Tetragonal CaPdZn6 from first principles

CaPdZn6 was derived from CaPdAl6 (P4/mmm) by replacing Al by Zn.

Method
Structure relaxed by r2SCAN in our DFT code. Relaxed separately: the hybrid HSE06 (our DFT code), PBEsol (our DFT code) and the machine-learned potential MACE-MPA-0.

Computing times, on virtual CPUs of a shared AMD EPYC server
Method | k-points | One run
r2SCAN (our DFT code) | 10×10×5 | 62 s on 1 CPU
PBEsol (our DFT code) | 10×10×5 | 40 s on 1 CPU
r2SCAN+rVV10+SOC (our DFT code) | 10×10×5 | 76 s on 2 CPUs
HSE06 (our DFT code) | 8×8×4 | 48 s on 6 CPUs
MACE-MPA-0 | n/a | under 1 s on 1 CPU
One run is the wall time to compute the 8-atom cell from scratch, at fixed geometry with those k-points, plus any analysis of its bands, orbitals and charges, which differs between methods.

A machine-learned potential finds that this structure, once disturbed, distorts and gains at least 35 meV per atom. HSE06 tends to make a metal's bands too wide and its moments too large, so a GGA is often nearer to measurement. The density of states is a broadened average over interpolated bands, and can be 20% or more from the value at the Fermi level itself.

Structure
data_CaPdZn6
_symmetry_space_group_name_H-M 'P4/mmm'
_symmetry_Int_Tables_number 123
_cell_length_a 4.243
_cell_length_b 4.243
_cell_length_c 8.006
_cell_angle_alpha 90
_cell_angle_beta 90
_cell_angle_gamma 90
loop_
_atom_site_label
_atom_site_fract_x
_atom_site_fract_y
_atom_site_fract_z
Zn1 0.5 0.5 0.1515
Zn2 0 0.5 0.3262
Ca1 0 0 0
Pd1 0 0 0.5

Properties
Property | r2SCAN | HSE06 | PBEsol | MACE-MPA-0
Formation energy (eV/atom) | −0.230 | −0.225 | −0.193 | −0.232
Volume per atom (Å³) | 18.02 | 18.84 | 17.70 | 18.77
Bulk modulus (GPa) | n/a | 60 | 71 | 52
Density of states at E_F (states/eV per atom) | 0.43 | 0.37 | 0.45 | n/a
Shear modulus (GPa) | n/a | 7 | n/a | 11
Debye temperature from elasticity (K) | n/a | 137 | n/a | 170

It has no band gap in r2SCAN. It has none in HSE06 either. MS-PBEl in the program VASP has no result, as its relaxation didn't settle in 14 steps.

Stability
At 0 K, r2SCAN finds no imaginary vibration at the zone centre, though MACE-MPA-0 finds it unstable, with imaginary vibration in a supercell of 32 atoms (down to 35i cm⁻¹).